Relaxed structures: WSe2

Biaxial strain was applied to WSe2 in the (0001) plane. Positive strain is tensile. The atoms and the rest of the lattice relaxed, so that the only stress is the imposed one.

WSe2 (P63/mmc), -3.6% biaxial strain in the (0001) plane, relaxed in PBE+D3(BJ):
{"group": "P6_3/mmc", "cell": {"a": 3.161, "c": 12.972}, "sites": [["Se", "4f", "1/3", "2/3", 0.6166], ["W", "2c", "1/3", "2/3", 0.25]]}

WSe2 (P63/mmc), -3.6% biaxial strain in the (0001) plane, other dimensions held, relaxed in PBE+D3(BJ):
{"group": "P6_3/mmc", "cell": {"a": 3.161, "c": 12.788}, "sites": [["Se", "4f", "1/3", "2/3", 0.6149], ["W", "2c", "1/3", "2/3", 0.25]]}
